Relaxed structures: Rb2AgBr3Cl

One point defect at a time was put into Rb2AgBr3Cl: Cl vacancy; Rb vacancy; Ag vacancy. The perfect cell has 28 atoms. Its lattice was held, and the atoms relaxed.

Rb2AgBr3Cl (Amm2), relaxed in AM05 (SIESTA):
{"group": "Amm2", "cell": {"a": 4.525, "b": 10.455, "c": 10.914}, "sites": [["Ag", "2b", 0.5, 0, 0.7485], ["Br", "2b", 0.5, 0, 0.512], ["Br", "4e", 0.5, 0.2484, 0.7497], ["Cl", "2b", 0.5, 0, 0.9754], ["Rb", "4d", 0, 0.2389, 0.0004]]}

A neutral Cl vacancy in Rb2AgBr3Cl (Amm2), 28-atom cell, relaxed in r2SCAN (our DFT code):
{"group": "Imm2", "cell": {"a": 10.538, "b": 17.746, "c": 10.981}, "sites": [["Ag", "2a", 0, 0, 0.2589], ["Ag", "2b", 0, 0.5, 0.2813], ["Ag", "4d", 0, 0.2524, 0.2469], ["Br", "2a", 0, 0, 0.4922], ["Br", "2b", 0, 0.5, 0.525], ["Br", "4c", 0.2338, 0.5, 0.2315], ["Br", "4c", 0.2462, 0, 0.2578], ["Br", "4d", 0, 0.2548, 0.4824], ["Br", "8e", 0.247, 0.2492, 0.2467], ["Cl", "2a", 0, 0, 0.0323], ["Cl", "4d", 0, 0.2534, 0.0208], ["Rb", "8e", 0.2402, 0.1219, 0.996], ["Rb", "8e", 0.2498, 0.3692, 0.998]]}

A neutral Cl vacancy in Rb2AgBr3Cl (Amm2), 28-atom cell, relaxed in PBEsol (our DFT code):
{"group": "Imm2", "cell": {"a": 10.353, "b": 17.733, "c": 10.747}, "sites": [["Ag", "2a", 0, 0, 0.2592], ["Ag", "2b", 0, 0.5, 0.2826], ["Ag", "4d", 0, 0.2525, 0.2467], ["Br", "2a", 0, 0, 0.4948], ["Br", "2b", 0, 0.5, 0.5284], ["Br", "4c", 0.2345, 0.5, 0.231], ["Br", "4c", 0.2479, 0, 0.2575], ["Br", "4d", 0, 0.2546, 0.4847], ["Br", "8e", 0.2485, 0.2495, 0.2464], ["Cl", "2a", 0, 0, 0.0307], ["Cl", "4d", 0, 0.2533, 0.0185], ["Rb", "8e", 0.2406, 0.122, 0.9958], ["Rb", "8e", 0.2497, 0.3693, 0.9974]]}

A neutral Cl vacancy in Rb2AgBr3Cl (Amm2), 28-atom cell, relaxed in AM05 (SIESTA):
{"group": "Imm2", "cell": {"a": 10.455, "b": 18.099, "c": 10.914}, "sites": [["Ag", "2a", 0, 0, 0.2585], ["Ag", "2b", 0, 0.5, 0.2822], ["Ag", "4d", 0, 0.2534, 0.2463], ["Br", "2a", 0, 0, 0.494], ["Br", "2b", 0, 0.5, 0.5264], ["Br", "4c", 0.2352, 0.5, 0.2309], ["Br", "4c", 0.2493, 0, 0.2581], ["Br", "4d", 0, 0.2548, 0.4841], ["Br", "8e", 0.2493, 0.25, 0.2467], ["Cl", "2a", 0, 0, 0.0303], ["Cl", "4d", 0, 0.2547, 0.0185], ["Rb", "8e", 0.2399, 0.1223, 0.9971], ["Rb", "8e", 0.2495, 0.1308, 0.4973]]}

A neutral Rb vacancy in Rb2AgBr3Cl (Amm2), 28-atom cell, relaxed in r2SCAN (our DFT code):
27
Lattice="0 10.5375 0 0 0 -10.9815 -8.873 5.2688 -5.4907" pbc="T T T"
Br -6.62 8.028 -13.79
Ag -6.619 10.579 -13.78
Br -6.646 13.151 -13.773
Cl -6.551 10.611 -11.358
Cl -2.229 10.499 -11.262
Rb 0 2.514 -10.97
Rb -4.589 8.009 -10.974
Rb 0 8.032 -10.97
Rb -4.425 13.078 -10.986
Br -2.216 5.314 -10.84
Br -6.651 5.204 -10.745
Br -2.253 2.759 -8.299
Ag -2.254 5.311 -8.29
Br -2.227 7.883 -8.282
Ag -6.643 5.23 -8.217
Br -6.639 7.779 -8.192
Br -6.643 13.198 -8.193
Cl -2.322 5.342 -5.868
Cl -6.644 5.23 -5.771
Rb -4.284 2.74 -5.484
Rb 0 7.705 -5.47
Rb -4.448 7.809 -5.495
Br -2.222 10.473 -5.254
Br -6.657 10.583 -5.349
Br -2.234 2.51 -2.701
Br -2.23 7.929 -2.702
Ag -2.23 10.499 -2.726

A neutral Rb vacancy in Rb2AgBr3Cl (Amm2), 28-atom cell, relaxed in PBEsol (our DFT code):
27
Lattice="0 10.3525 0 0 0 -10.7472 -8.8666 5.1763 -5.3736" pbc="T T T"
Br -6.611 7.875 -13.504
Ag -6.61 10.399 -13.491
Br -6.64 12.942 -13.482
Cl -6.543 10.429 -11.094
Cl -2.227 10.311 -10.993
Rb -4.422 12.851 -10.753
Rb 0 2.475 -10.739
Rb -4.585 7.866 -10.741
Rb 0 7.892 -10.733
Br -2.216 5.23 -10.642
Br -6.642 5.102 -10.539
Br -2.255 2.699 -8.13
Ag -2.257 5.223 -8.117
Br -2.226 7.765 -8.109
Ag -6.635 5.133 -8.036
Br -6.632 7.656 -8.013
Br -6.637 12.944 -8.007
Cl -2.323 5.253 -5.721
Cl -6.64 5.135 -5.619
Rb -4.282 2.689 -5.367
Rb -4.445 7.675 -5.379
Rb 0 7.565 -5.35
Br -6.651 10.406 -5.268
Br -2.224 10.278 -5.165
Ag -2.232 10.309 -2.662
Br -2.235 2.48 -2.639
Br -2.23 7.767 -2.633

A neutral Rb vacancy in Rb2AgBr3Cl (Amm2), 28-atom cell, relaxed in AM05 (SIESTA):
27
Lattice="0 10.455 0 0 0 -10.9143 -9.0495 5.2275 -5.4571" pbc="T T T"
Br -6.731 7.951 -13.734
Ag -6.739 10.509 -13.707
Br -6.779 13.088 -13.699
Cl -6.665 10.541 -11.278
Cl -2.274 10.409 -11.154
Rb 0 2.504 -10.911
Rb -4.686 7.943 -10.91
Rb 0 7.973 -10.9
Rb -4.516 12.981 -10.926
Br -2.264 5.291 -10.813
Br -6.775 5.141 -10.686
Br -2.319 2.723 -8.277
Ag -2.311 5.281 -8.25
Br -2.27 7.861 -8.242
Ag -6.766 5.176 -8.149
Br -6.754 7.735 -8.127
Br -6.773 13.052 -8.121
Cl -2.384 5.314 -5.821
Cl -6.775 5.182 -5.697
Rb -4.363 2.716 -5.453
Rb -4.533 7.754 -5.469
Rb 0 7.623 -5.427
Br -6.786 10.519 -5.356
Br -2.274 10.369 -5.229
Br -2.296 2.507 -2.67
Br -2.276 7.824 -2.664
Ag -2.284 10.403 -2.691

A neutral Ag vacancy in Rb2AgBr3Cl (Amm2), 28-atom cell, relaxed in r2SCAN (our DFT code):
{"group": "Imm2", "cell": {"a": 10.538, "b": 17.746, "c": 10.981}, "sites": [["Ag", "2a", 0, 0, 0.2522], ["Ag", "4d", 0, 0.2397, 0.252], ["Br", "2a", 0, 0, 0.4777], ["Br", "2b", 0, 0.5, 0.5215], ["Br", "4c", 0.2025, 0, 0.7474], ["Br", "4c", 0.2364, 0, 0.2511], ["Br", "4d", 0, 0.242, 0.4819], ["Br", "8e", 0.2415, 0.2412, 0.251], ["Cl", "2a", 0, 0, 0.0357], ["Cl", "2b", 0, 0.5, 0.9868], ["Cl", "4d", 0, 0.2415, 0.0316], ["Rb", "8e", 0.2256, 0.3809, 0.014], ["Rb", "8e", 0.2494, 0.1194, 0.9856]]}

A neutral Ag vacancy in Rb2AgBr3Cl (Amm2), 28-atom cell, relaxed in PBEsol (our DFT code):
{"group": "Imm2", "cell": {"a": 10.353, "b": 17.733, "c": 10.747}, "sites": [["Ag", "2a", 0, 0, 0.2524], ["Ag", "4d", 0, 0.2403, 0.2517], ["Br", "2a", 0, 0, 0.4813], ["Br", "2b", 0, 0.5, 0.5296], ["Br", "4c", 0.201, 0, 0.7467], ["Br", "4c", 0.2389, 0, 0.2506], ["Br", "4d", 0, 0.2428, 0.4843], ["Br", "8e", 0.2432, 0.2418, 0.2507], ["Cl", "2a", 0, 0, 0.0328], ["Cl", "2b", 0, 0.5, 0.9852], ["Cl", "4d", 0, 0.2422, 0.0291], ["Rb", "8e", 0.2255, 0.3815, 0.0135], ["Rb", "8e", 0.2497, 0.1189, 0.9853]]}

A neutral Ag vacancy in Rb2AgBr3Cl (Amm2), 28-atom cell, relaxed in AM05 (SIESTA):
{"group": "Imm2", "cell": {"a": 10.455, "b": 18.099, "c": 10.914}, "sites": [["Ag", "2b", 0, 0.5, 0.253], ["Ag", "4d", 0, 0.2578, 0.2517], ["Br", "2a", 0, 0, 0.5139], ["Br", "2b", 0, 0.5, 0.4829], ["Br", "4c", 0.2016, 0.5, 0.747], ["Br", "4c", 0.2407, 0.5, 0.2521], ["Br", "4d", 0, 0.2561, 0.4848], ["Br", "8e", 0.2452, 0.2569, 0.2509], ["Cl", "2a", 0, 0, 0.9903], ["Cl", "2b", 0, 0.5, 0.0331], ["Cl", "4d", 0, 0.2563, 0.0283], ["Rb", "8e", 0.2265, 0.1195, 0.0125], ["Rb", "8e", 0.2474, 0.3797, 0.9875]]}
